Relaxed structures: WMo2S2Se2Te2

Biaxial strain was applied to WMo2S2Se2Te2 in the (0001) plane. Positive strain is tensile. Indices refer to the conventional cell of the ordered crystal (P3m1). The atoms and the rest of the lattice relaxed, so that the only stress is the imposed one.

WMo2S2Se2Te2 (P3m1), unstable to distortion according to a learned potential, relaxed in r2SCAN+D3(BJ) (our DFT code):
{"group": "P3m1", "cell": {"a": 3.32, "c": 20.448}, "sites": [["Mo", "1a", 0, 0, 0.3517], ["Mo", "1b", "1/3", "2/3", 0.6879], ["S", "1b", "1/3", "2/3", 0.0698], ["S", "1b", "1/3", "2/3", 0.9219], ["Se", "1a", 0, 0, 0.6072], ["Se", "1a", 0, 0, 0.7685], ["Te", "1b", "1/3", "2/3", 0.2597], ["Te", "1b", "1/3", "2/3", 0.4437], ["W", "1a", 0, 0, 0.9959]]}

WMo2S2Se2Te2 (P3m1), unstable to distortion according to a learned potential, relaxed in rVV10 (VASP):
{"group": "P3m1", "cell": {"a": 3.38, "c": 20.537}, "sites": [["Mo", "1a", 0, 0, 0.3499], ["Mo", "1b", "1/3", "2/3", 0.6888], ["S", "1b", "1/3", "2/3", 0.0715], ["S", "1b", "1/3", "2/3", 0.9221], ["Se", "1a", 0, 0, 0.6067], ["Se", "1a", 0, 0, 0.7708], ["Te", "1b", "1/3", "2/3", 0.2565], ["Te", "1b", "1/3", "2/3", 0.4433], ["W", "1a", 0, 0, 0.9968]]}

WMo2S2Se2Te2 (P3m1), -1% biaxial strain in the (0001) plane, relaxed in r2SCAN+D3(BJ) (our DFT code):
{"group": "P3m1", "cell": {"a": 3.287, "c": 20.523}, "sites": [["Mo", "1a", 0, 0, 0.3515], ["Mo", "1b", "1/3", "2/3", 0.688], ["S", "1b", "1/3", "2/3", 0.0702], ["S", "1b", "1/3", "2/3", 0.9218], ["Se", "1a", 0, 0, 0.607], ["Se", "1a", 0, 0, 0.7689], ["Te", "1b", "1/3", "2/3", 0.2591], ["Te", "1b", "1/3", "2/3", 0.4438], ["W", "1a", 0, 0, 0.996]]}

WMo2S2Se2Te2 (P3m1), -1% biaxial strain in the (0001) plane, relaxed in rVV10 (VASP):
{"group": "P3m1", "cell": {"a": 3.346, "c": 20.632}, "sites": [["Mo", "1a", 0, 0, 0.3496], ["Mo", "1b", "1/3", "2/3", 0.6889], ["S", "1b", "1/3", "2/3", 0.0718], ["S", "1b", "1/3", "2/3", 0.9221], ["Se", "1a", 0, 0, 0.6067], ["Se", "1a", 0, 0, 0.7711], ["Te", "1b", "1/3", "2/3", 0.2559], ["Te", "1b", "1/3", "2/3", 0.4433], ["W", "1a", 0, 0, 0.9969]]}

WMo2S2Se2Te2 (P3m1), -2% biaxial strain in the (0001) plane, relaxed in r2SCAN+D3(BJ) (our DFT code):
{"group": "P3m1", "cell": {"a": 3.254, "c": 20.597}, "sites": [["Mo", "1a", 0, 0, 0.3512], ["Mo", "1b", "1/3", "2/3", 0.6881], ["S", "1b", "1/3", "2/3", 0.0706], ["S", "1b", "1/3", "2/3", 0.9218], ["Se", "1a", 0, 0, 0.6068], ["Se", "1a", 0, 0, 0.7692], ["Te", "1b", "1/3", "2/3", 0.2585], ["Te", "1b", "1/3", "2/3", 0.4439], ["W", "1a", 0, 0, 0.9962]]}

WMo2S2Se2Te2 (P3m1), -2% biaxial strain in the (0001) plane, relaxed in rVV10 (VASP):
{"group": "P3m1", "cell": {"a": 3.312, "c": 20.726}, "sites": [["Mo", "1a", 0, 0, 0.3494], ["Mo", "1b", "1/3", "2/3", 0.689], ["S", "1b", "1/3", "2/3", 0.0721], ["S", "1b", "1/3", "2/3", 0.922], ["Se", "1a", 0, 0, 0.6065], ["Se", "1a", 0, 0, 0.7714], ["Te", "1b", "1/3", "2/3", 0.2554], ["Te", "1b", "1/3", "2/3", 0.4433], ["W", "1a", 0, 0, 0.9971]]}

WMo2S2Se2Te2 (P3m1), -3% biaxial strain in the (0001) plane, relaxed in r2SCAN+D3(BJ) (our DFT code):
{"group": "P3m1", "cell": {"a": 3.22, "c": 20.674}, "sites": [["Mo", "1a", 0, 0, 0.3509], ["Mo", "1b", "1/3", "2/3", 0.6881], ["S", "1b", "1/3", "2/3", 0.071], ["S", "1b", "1/3", "2/3", 0.9217], ["Se", "1a", 0, 0, 0.6066], ["Se", "1a", 0, 0, 0.7696], ["Te", "1b", "1/3", "2/3", 0.2579], ["Te", "1b", "1/3", "2/3", 0.444], ["W", "1a", 0, 0, 0.9964]]}

WMo2S2Se2Te2 (P3m1), -3% biaxial strain in the (0001) plane, relaxed in rVV10 (VASP):
{"group": "P3m1", "cell": {"a": 3.278, "c": 20.823}, "sites": [["Mo", "1a", 0, 0, 0.3492], ["Mo", "1b", "1/3", "2/3", 0.6891], ["S", "1b", "1/3", "2/3", 0.0724], ["S", "1b", "1/3", "2/3", 0.922], ["Se", "1a", 0, 0, 0.6064], ["Se", "1a", 0, 0, 0.7717], ["Te", "1b", "1/3", "2/3", 0.2549], ["Te", "1b", "1/3", "2/3", 0.4434], ["W", "1a", 0, 0, 0.9972]]}

WMo2S2Se2Te2 (P3m1), -3% biaxial strain in the (0001) plane, other dimensions held, relaxed in r2SCAN+D3(BJ) (our DFT code):
{"group": "P3m1", "cell": {"a": 3.22, "c": 20.448}, "sites": [["Mo", "1a", 0, 0, 0.3508], ["Mo", "1b", "1/3", "2/3", 0.6882], ["S", "1b", "1/3", "2/3", 0.0719], ["S", "1b", "1/3", "2/3", 0.9211], ["Se", "1a", 0, 0, 0.6059], ["Se", "1a", 0, 0, 0.7705], ["Te", "1b", "1/3", "2/3", 0.2568], ["Te", "1b", "1/3", "2/3", 0.4448], ["W", "1a", 0, 0, 0.9965]]}

WMo2S2Se2Te2 (P3m1), -3% biaxial strain in the (0001) plane, other dimensions held, relaxed in rVV10 (VASP):
{"group": "P3m1", "cell": {"a": 3.278, "c": 20.537}, "sites": [["Mo", "1a", 0, 0, 0.3491], ["Mo", "1b", "1/3", "2/3", 0.6891], ["S", "1b", "1/3", "2/3", 0.0735], ["S", "1b", "1/3", "2/3", 0.9212], ["Se", "1a", 0, 0, 0.6054], ["Se", "1a", 0, 0, 0.7727], ["Te", "1b", "1/3", "2/3", 0.2537], ["Te", "1b", "1/3", "2/3", 0.4444], ["W", "1a", 0, 0, 0.9974]]}
